Crystal record: Fe2S2O9 (Fdd2)

The starting structure is that of Te2V2O9 (Fdd2), with V replaced by Fe, and Te replaced by S.

Method
VASP relaxed the atoms and the lattice in PBE+U, with PBE PAW potentials (O, S, Fe_pv), a 520 eV cutoff, Gaussian smearing of 0.05 eV, U = 5.3 eV on Fe d and 4×4×4 k-points along the computed cell's own vectors. r2SCAN was run once at that geometry, with no U, from the same starting spins. The spins are collinear and spin–orbit coupling is left out, so no moment has an orbital part. An atom's moment is the part within a sphere round it, so the atoms' moments needn't add up to the cell's. In a test, such moments on V to Ni lay typically 0.2 to 0.4 μB from measured ordered moments. In a test, a search of spin orders like the one below ended with antiparallel spins for three in four known antiferromagnets, and with parallel ones for seven in eight ferromagnets.

Computing times, on virtual CPUs of a shared Intel Xeon server
Method | k-points | Work | Runs | Total CPU time
PBE+U (VASP) | 4×4×4 | 1 cell of 26 atoms, relaxed | 33 | 25 h
r2SCAN (VASP) | 4×4×4 | 1 cell of 26 atoms, fixed geometry | 1 | 7.2 h
A total includes any relaxation, mostly from another method's geometry, and further runs for band edges, spin states, other properties or references, whose cells and meshes can differ.

The atoms moved far, or the cell changed much in shape, as it relaxed. So its bonds may not be those of the starting structure. The PBE+U formation energy is against the pure elements, each relaxed by the same method but with no U on Fe. It includes the fitted corrections of Wang et al. (2021) that the Materials Project uses: −0.687 eV for each O and −2.256 eV for each Fe. In a test on known compounds, such values lay typically 0.05 eV per atom from measured enthalpies, and over 0.18 in one case of ten. It doesn't show whether the crystal is stable against other compounds.

Structure
The crystal is orthorhombic (Fdd2). Its 26-atom cell in extended XYZ format, in Å:
26
Lattice="-5.0712 0 -3.4604 5.0712 0 -3.4604 -5.0712 -12.6866 0" pbc="T T T"
O -3.107 -11.229 -2.166
O -5.643 -7.801 -3.896
O 0.572 -4.886 -3.896
O -2.536 -6.343 -0.605
O -2.554 -4.09 -1.744
O -1.964 -1.458 -2.166
O -4.385 -5.071 -4.666
O -5.058 -3.017 -4.235
O -8.293 -11.414 -2.936
O -5.053 -10.433 -3.475
O -2.549 -9.36 -5.965
O -2.518 -8.597 -1.744
O 0 0 -2.335
O 3.221 -1.272 -2.936
O -0.018 -2.254 -3.475
O -0.686 -7.616 -4.666
O -0.013 -9.67 -4.235
O -2.522 -3.327 -5.965
S -0.968 -1.092 -3.233
S -1.568 -7.435 -1.503
S -4.104 -11.595 -3.233
S -3.503 -5.252 -1.503
Fe -5.743 -8.978 -2.276
Fe -8.279 -10.052 -4.006
Fe 3.208 -2.635 -4.006
Fe 0.672 -3.709 -2.276

Spin moments in μB, in the same order of atoms:
PBE+U: 0.00 0.00 0.00 0.00 0.01 0.00 −0.54 −0.23 −0.54 0.01 −0.23 −0.01 0.00 0.54 −0.01 0.54 0.23 0.23 0.00 0.00 0.00 0.00 3.54 −3.54 3.54 −3.54
r2SCAN: −0.03 0.03 −0.03 0.00 0.01 0.03 0.02 0.07 0.02 0.01 0.07 −0.01 0.00 −0.02 −0.01 −0.02 −0.07 −0.07 0.00 0.00 0.00 0.00 3.09 −3.09 3.09 −3.09

Results
Net spin moment of the 26-atom cell: PBE+U gives 0.00 μB, r2SCAN gives 0.00 μB
Formation energy: PBE+U gives −1.086 eV/atom
Volume: PBE+U gives 17.13 Å³ per atom

In PBE+U the state given has antiparallel spins that cancel, and a gap at the computed k-points. Its spins started with sizes of 5 μB on Fe. The crystal was first relaxed from a start with parallel spins, and two other patterns of signs were then tried at that geometry. The lower lay 11 meV per atom of Fe below the first state, so it was relaxed in its turn and is the one given. The first had antiparallel spins that don't cancel, with a net moment of 12.00 μB for this cell. An order that wasn't tried may lie lower. The relaxation kept the symmetry of the atoms and their starting spins. Any distortions of under 0.02 Å were then averaged out. r2SCAN reached another spin state than PBE+U did.